Relaxed structures: SnGe3Se2Te2

One point defect at a time was put into SnGe3Se2Te2: Te-on-Ge antisite (site 2 of 3); O interstitial; Li interstitial. The perfect cell has 32 atoms. Its lattice was held, and the atoms relaxed.

SnGe3Se2Te2 (Pm), relaxed in rVV10:
{"group": "Pm", "cell": {"a": 4.578, "b": 4.194, "c": 11.924, "beta": 91.27}, "sites": [["Ge", "1a", 0.3922, 0, 0.6268], ["Ge", "1b", 0.6221, 0.5, 0.3669], ["Ge", "1b", 0.9076, 0.5, 0.8687], ["Se", "1a", 0.9961, 0, 0.3595], ["Se", "1b", 0.5147, 0.5, 0.1523], ["Sn", "1a", 0.0946, 0, 0.1282], ["Te", "1a", 0.4931, 0, 0.8618], ["Te", "1b", 0.9797, 0.5, 0.636]]}

A neutral Te-on-Ge antisite (site 2 of 3) in SnGe3Se2Te2 (Pm), 32-atom cell, relaxed in rVV10:
32
Lattice="9.1547 0 -0.1052 4.5773 -8.3873 -0.0526 -4.4492 0 -11.8709" pbc="T T T"
Te 2.428 -8.381 -10.689
Ge 5.139 -2.074 -10.564
Ge 0.562 -6.301 -10.512
Ge 4.942 -6.361 -10.428
Ge 0.364 -2.013 -10.372
Te 6.902 -8.38 -10.266
Te 6.929 -4.248 -10.335
Te 2.352 -4.126 -10.288
Te 9.341 -6.302 -7.793
Te 4.762 -2.071 -7.741
Te 4.652 -6.259 -7.608
Te 0.077 -2.113 -7.551
Ge 7.452 -8.38 -7.473
Ge 7.374 -4.241 -7.542
Ge 2.793 -4.13 -7.497
Te 2.716 -8.378 -7.141
Ge 6.467 -6.312 -4.47
Ge 10.958 -6.297 -4.467
Se 4.691 -4.233 -4.354
Se 9.271 -4.168 -4.407
Ge 1.891 -2.091 -4.413
Ge 6.378 -2.106 -4.418
Se 4.658 -0.007 -4.383
Se 0.236 -0.008 -4.184
Se 6.905 -6.259 -1.948
Se 11.42 -6.315 -1.914
Se 2.328 -2.143 -1.889
Se 6.842 -2.088 -1.867
Sn 4.219 -4.236 -1.591
Sn 8.795 -4.167 -1.645
Sn 4.208 -0.007 -1.597
Sn -0.368 -0.008 -1.46

A neutral O interstitial in SnGe3Se2Te2 (Pm), 32-atom cell, relaxed in rVV10:
33
Lattice="9.1547 0 -0.1052 4.5773 -8.3873 -0.0526 -4.4492 0 -11.8709" pbc="T T T"
Te 6.837 -4.239 -10.639
Ge 0.373 -2.208 -10.472
Ge 4.946 -6.311 -10.377
Te 2.457 -4.141 -10.358
Ge 5.074 -2.021 -10.394
Ge 0.58 -6.279 -10.347
Te 2.235 -0.035 -10.165
Te 2.492 -8.383 -10.145
O -0.121 -2.599 -8.634
Ge 7.622 -3.822 -8.007
Te 9.297 -6.067 -7.721
Te 4.714 -5.983 -7.61
Ge 2.758 -3.986 -7.56
Te 4.745 -1.969 -7.623
Ge 7.408 -8.279 -7.466
Ge 2.738 -7.977 -7.347
Te 0.175 -1.447 -6.782
Ge 10.966 -6.435 -4.519
Ge 6.466 -6.33 -4.458
Ge 6.353 -2.176 -4.474
Se 9.33 -4.339 -4.343
Se 4.651 -4.249 -4.321
Ge 2.011 -2.348 -4.251
Se 4.63 -0.085 -4.323
Se 0.293 -0.09 -4.221
Se 11.468 -6.431 -1.967
Se 6.824 -6.388 -1.895
Se 6.848 -2.202 -1.902
Se 2.314 -2.205 -1.725
Sn 8.772 -4.321 -1.606
Sn 4.238 -4.332 -1.534
Sn 4.198 -0.081 -1.546
Sn 8.709 -0.147 -1.474

A neutral Li interstitial in SnGe3Se2Te2 (Pm), 32-atom cell, relaxed in rVV10:
33
Lattice="9.1547 0 -0.1052 4.5773 -8.3873 -0.0526 -4.4492 0 -11.8709" pbc="T T T"
Ge 5.1 -6.327 -10.592
Ge 5.107 -2.111 -10.616
Ge 0.457 -6.356 -10.516
Te 2.357 -4.228 -10.499
Ge 0.452 -2.107 -10.46
Te 6.983 -4.222 -10.399
Te 2.382 -0.043 -10.344
Te -2.182 -0.019 -10.245
Te 4.741 -6.338 -7.785
Te 9.291 -6.325 -7.81
Ge 2.903 -4.276 -7.823
Te 4.723 -2.135 -7.815
Ge 7.404 -4.227 -7.567
Te 0.139 -2.129 -7.648
Ge 2.836 -0.04 -7.535
Ge -1.747 -0.025 -7.421
Li 2.156 -3.734 -5.425
Ge 6.208 -2.001 -4.563
Ge 10.674 -6.351 -4.528
Ge 6.364 -6.065 -4.511
Se 9.061 -4.3 -4.494
Se 4.617 -8.148 -4.363
Se 4.538 -4.07 -4.368
Ge 1.918 -1.431 -4.307
Se 4.354 -0.023 -4.346
Se 11.268 -6.213 -2.011
Se 6.739 -1.997 -2.023
Se 6.738 -6.144 -1.931
Se 2.12 -1.941 -1.818
Sn 8.724 -4.056 -1.714
Sn 4.073 -8.253 -1.555
Sn 4.078 -4.056 -1.569
Sn 8.672 -8.216 -1.507
